Crystal record: K5CoSeO2 (P4/mmm)

The starting structure is a calculated one, made by putting other elements into a structure from the Materials Project or the Crystallography Open Database and relaxing it with the learned potential PET-OMat.

Method
PBEsol: plane-wave DFT (VASP), gave the structure
G0W0@HSE06: many-body GW (VASP), at the PBEsol geometry
AM05+U+SOC: plane-wave DFT (VASP; U = 3.32 eV on Co d), at the PBEsol geometry

Computing times, on virtual CPUs of a shared Intel Xeon server
Method | k-points | One run
PBEsol (VASP) | 5×5×3 | 4.9 min on 1 CPU
AM05+U+SOC (VASP) | 5×5×3 | 4.2 min on 4 CPUs
r2SCAN (VASP) | 5×5×3 | 4.1 min on 8 CPUs
MS-PBEl (VASP) | 5×5×3 | 4.3 min on 16 CPUs
DD-r2SCANH (VASP) | 3×3×2 | 9.4 min on 16 CPUs
HSE06 (VASP) | 4×4×2 | 30 min on 16 CPUs
G0W0@HSE06 (VASP) | 2×2×1 | 18 min on 16 CPUs
evGW0@r2SCAN (VASP) | 2×2×1 | 13 min on 16 CPUs
One run is the wall time to compute the 9-atom cell from scratch, at fixed geometry with those k-points, plus any analysis of its bands, orbitals and charges, which differs between methods. One run of DD-r2SCANH (VASP) leaves out the run for its permittivity. Semilocal runs correct the energies, forces and stresses of HSE06 (VASP) for a coarse k-mesh, and a single run's time leaves them out.

The G0W0@HSE06 gap is rough, as its basis and k-mesh aren't fully converged. Bulk K5CoSeO2 was computed with parallel spins. At its relaxed geometry under PBEsol, one antiparallel start ends within 15 meV per magnetic atom, so the true order is left open.

Structure
The crystal is tetragonal, P4/mmm (No. 123), with a = 5.274 Å, c = 8.664 Å. Its sites are O 2g (0, 0, 0.301); K 1a (0, 0, 0), 4i (0, 1/2, 0.265); Co 1b (0, 0, 1/2); Se 1c (1/2, 1/2, 0).

Stability
At 0 K, the machine-learned potential MACE-MPA-0 finds no imaginary vibration in a supercell of 72 atoms.

Properties
Method | Band gap (eV) | Formation energy (eV/atom) | Spin moment per atom (μB) | Volume per atom (Å³)
PBEsol | 0.59 | −1.096 | 0.22 | 26.77
G0W0@HSE06 | 1.79 | n/a | n/a | n/a
AM05+U+SOC | 1.38 | n/a | 0.22 | n/a

In PBEsol the valence edge is mainly Co d; the conduction edge is mainly O p and K d. The self-consistent evGW0@r2SCAN in the program VASP gives a band gap of 1.00 eV. The hybrid DD-r2SCANH in the program VASP disagrees on the band gap, giving 2.92 eV. MS-PBEl in the program VASP disagrees on the volume per atom, giving 29.03 Å³. PBEsol+DMFT in the program w2dynamics has no result, as its self-consistent loop didn't settle.